Orthorhombic Nb5Pt from first principles

The starting structure is a calculated one from the Alexandria database (agm001192690).

We optimised the atoms and lattice with plane-wave r2SCAN in VASP, keeping the symmetry. For comparison we relaxed it with PBEsol (GPAW) and the machine-learned potential MACE-MPA-0.

Computing times, on virtual CPUs of a shared Intel Xeon server
Method | k-points | One run
r2SCAN (VASP) | 9×9×12 | not given
r2SCAN (GPAW) | 9×9×12 | 5.5 min on 8 CPUs
PBEsol (GPAW) | 9×9×12 | 3 min on 8 CPUs
MGGAC (VASP) | 9×9×12 | not given
MACE-MPA-0 | n/a | under 1 s on 1 CPU
One run is the wall time to compute the 6-atom cell from scratch, at fixed geometry with those k-points, plus any analysis of its bands, orbitals and charges, which differs between methods.

A machine-learned potential finds that this structure, once disturbed, distorts and gains at least 6 meV per atom. The density of states is a broadened average over interpolated bands, and can be 20% or more from the value at the Fermi level itself.

The crystal is orthorhombic, Cmmm (No. 65), with a = 4.622 Å, b = 13.538 Å, c = 3.332 Å. Its sites are Nb 2a (0, 0, 0), 4i (0, 0.3321, 0), 4j (0, 0.1630, 1/2); Pt 2c (0, 1/2, 1/2).

Formation energy (eV/atom): r2SCAN gives −0.275, PBEsol gives −0.247, MACE-MPA-0 gives −0.257
Volume per atom (Å³): r2SCAN gives 17.38, PBEsol gives 16.93, MACE-MPA-0 gives 17.70
Bulk modulus (GPa): MACE-MPA-0 gives 202
Density of states within 0.4 eV of E_F (states/eV per atom): r2SCAN gives 0.82, PBEsol gives 0.86

It has no band gap in r2SCAN, and the states at the Fermi level are mainly Nb d.

At 0 K, MACE-MPA-0 finds it unstable, with imaginary vibration in a supercell of 24 atoms (down to 38i cm⁻¹).